Computed properties of Sr2HfGeO6 (Fm-3m)

This crystal was derived from Sr2ZrSnO6 (Fm-3m) by replacing Sn by Ge, then replacing Zr by Hf.

The geometry is from PBEsol (VASP, 520 eV cutoff) under symmetry constraints. Single-point runs followed with the hybrid B3LYP (our DFT code). Values from the machine-learned potential MACE-MPA-0 and r2SCAN (our DFT code) follow a separate relaxation.

A static permittivity above about 25 can be sensitive to the pseudopotential for Hf. Programs then differ by 10 to 40%, and two that agree can share an error.

The crystal is cubic, Fm-3m (No. 225), with a = 7.879 Å. Its sites are O 24e (0, 0, 0.241); Sr 8c (1/4, 1/4, 1/4); Hf 4b (0, 0, 1/2); Ge 4a (0, 0, 0). Hf has 6 O at 2.04 Å; Ge has 6 O at 1.90 Å.

At 0 K, PBEsol finds it unstable, with imaginary vibration at the zone centre (down to 96i cm⁻¹).

Property | PBEsol | B3LYP | MACE-MPA-0 | r2SCAN
Band gap (eV) | 4.56 | 6.83 | n/a | 5.38
Formation energy (eV/atom) | −2.968 | n/a | −2.987 | −3.080
Volume per atom (Å³) | 12.23 | n/a | 12.61 | 12.32
Mean static permittivity | 28.3 | n/a | n/a | n/a
Bulk modulus (GPa) | 183 | n/a | 165 | 188
Harmonic-mean electron mass (m_e) | 0.372 | n/a | n/a | 0.892
Mean electronic permittivity | 4.33 | n/a | n/a | n/a
Shear modulus (GPa) | 109 | n/a | 100 | 114
Highest TO phonon at Γ (cm⁻¹) | 839 | n/a | 778 | 850

In PBEsol the gap is direct; the valence edge is mainly O p; the conduction edge is mainly Ge s and O s.

Computing times, on virtual CPUs of a shared Intel Xeon (Granite Rapids) server
Method | k-points | One run
PBEsol (VASP) | 6×6×6 | not given
r2SCAN (our DFT code) | 6×6×6 | 21 s on 1 CPU
B3LYP (our DFT code) | 3×3×3 | 30 s on 1 CPU
MACE-MPA-0 | n/a | 1.5 s on 1 CPU
One run is the wall time to compute the 10-atom cell from scratch, at fixed geometry with those k-points, plus any analysis of its bands, orbitals and charges, which differs between methods.